Magnetic moments of Na4VCr3O8 (C2/m)

The starting structure is that of Li4Cr3FeO8 (R-3m), with Fe replaced by V, and Li replaced by Na.

Method
VASP relaxed the atoms and the lattice in PBE+U, with PBE PAW potentials (O, Na_pv, V_pv, Cr_pv), a 520 eV cutoff, Gaussian smearing of 0.05 eV, U = 3.25 eV on V d, U = 3.7 eV on Cr d and 5×5×5 k-points along the computed cell's own vectors. r2SCAN was run once at that geometry, with no U, from the same starting spins. Its potential for Cr has the 3p shell in the core. The spins are collinear and spin–orbit coupling is left out, so no moment has an orbital part. An atom's moment is the part within a sphere round it, so the atoms' moments needn't add up to the cell's. In a test, such moments on V to Ni lay typically 0.2 to 0.4 μB from measured ordered moments. In a test, a search of spin orders like the one below ended with antiparallel spins for three in four known antiferromagnets, and with parallel ones for seven in eight ferromagnets.

Computing times, on virtual CPUs of a shared server
Method | k-points | Work | Runs | Total CPU time
PBE+U (VASP) | 5×5×5 | 1 cell of 16 atoms, relaxed | 8 | 7.3 h
r2SCAN (VASP) | 5×5×5 | 1 cell of 16 atoms, fixed geometry | 1 | 2.2 h
A total includes any relaxation, mostly from another method's geometry, and further runs for band edges, spin states, other properties or references, whose cells and meshes can differ.

The relaxed crystal lies within 0.1 Å of the higher symmetry R-3m. In a test of crystals so near a higher symmetry, about one in twenty had stopped over 1 meV per atom short of its minimum. The PBE+U formation energy is against the pure elements, each relaxed by the same method but with no U on V or Cr. It includes the fitted corrections of Wang et al. (2021) that the Materials Project uses: −0.687 eV for each O, −1.700 eV for each V and −1.999 eV for each Cr. In a test on known compounds, such values lay typically 0.05 eV per atom from measured enthalpies, and over 0.18 in one case of ten. It doesn't show whether the crystal is stable against other compounds.

Results
Property | Method and value
Net spin moment of the 16-atom cell | PBE+U gives 1.00 μB, r2SCAN gives 1.00 μB
Formation energy | PBE+U gives −2.279 eV/atom
Volume | PBE+U gives 10.82 Å³ per atom

In PBE+U the state given has antiparallel spins that don't cancel, and a gap at the computed k-points. Its spins started with sizes of 3 μB on V and 4 μB on Cr. The crystal was first relaxed from a start with parallel spins, and two other patterns of signs were then tried at that geometry. The lower lay 139 meV per atom of Cr or V below the first state, so it was relaxed in its turn and is the one given. The first had parallel spins, with a net moment of 11.00 μB for this cell. An order that wasn't tried may lie lower. The relaxation kept the symmetry of the atoms and their starting spins. Any distortions of under 0.02 Å were then averaged out. The crystal started in the space group R-3m and ended in C2/m. That change may belong to this one state at 0 K, and need not be seen in a sample.

Structure
The crystal is monoclinic, C2/m (No. 12), with a = 10.486 Å, b = 6.120 Å, c = 6.423 Å, β = 122.9°. These and the sites are of the conventional cell, and the computed one has 16 atoms.

Element | Site | Position | Spin moment in PBE+U (μB) | Spin moment in r2SCAN (μB)
O | 4i | 0.7334, 0, 0.1983 | −0.01 | 0.00
O | 8j | 0.4830, 0.2472, 0.2004 | 0.00 | 0.00
O | 4i | 0.2329, 0, 0.1976 | −0.01 | 0.01
Na | 4f | 1/4, 1/4, 1/2 | 0.00 | 0.00
Na | 2c | 0, 0, 1/2 | 0.00 | 0.00
Na | 2d | 0, 1/2, 1/2 | 0.00 | 0.00
V | 2a | 0, 0, 0 | −1.87 | −1.80
Cr | 2b | 0, 1/2, 0 | −2.94 | −2.87
Cr | 4e | 1/4, 1/4, 0 | 2.93 | 2.86